Relaxed structures: YScO3

A uniaxial stress strained YScO3 along [1-100]. Positive strain is tensile. Indices refer to the conventional cell of the ordered crystal (P63/mmc). The atoms and the rest of the lattice relaxed, so that the only stress is the imposed one.

YScO3 (P63/mmc), -0.8% uniaxial strain along [1-100], relaxed in PBE (VASP):
{"group": "Cmcm", "cell": {"a": 3.593, "b": 6.154, "c": 12.418}, "sites": [["O", "4c", 0, 0.0017, 0.25], ["O", "8f", 0, 0.334, 0.5826], ["Sc", "4c", 0, 0.3329, 0.75], ["Y", "4a", 0, 0, 0]]}

YScO3 (P63/mmc), +0.8% uniaxial strain along [1-100], relaxed in PBE (VASP):
{"group": "Cmcm", "cell": {"a": 3.571, "b": 6.253, "c": 12.361}, "sites": [["O", "4c", 0, 0.0016, 0.25], ["O", "8f", 0, 0.3328, 0.0822], ["Sc", "4c", 0, 0.3338, 0.25], ["Y", "4a", 0, 0, 0]]}

YScO3 (P63/mmc), +1.6% uniaxial strain along [1-100], relaxed in PBE (VASP):
{"group": "Cmcm", "cell": {"a": 3.561, "b": 6.303, "c": 12.33}, "sites": [["O", "4c", 0, 0.0033, 0.25], ["O", "8f", 0, 0.3323, 0.082], ["Sc", "4c", 0, 0.3344, 0.25], ["Y", "4a", 0, 0, 0]]}

YScO3 (P63/mmc), +1.6% uniaxial strain along [1-100], other dimensions held, relaxed in PBE (VASP):
{"group": "Cmcm", "cell": {"a": 3.582, "b": 6.303, "c": 12.39}, "sites": [["O", "4c", 0, 0.0023, 0.25], ["O", "8f", 0, 0.3326, 0.0821], ["Sc", "4c", 0, 0.3341, 0.25], ["Y", "4a", 0, 0, 0]]}
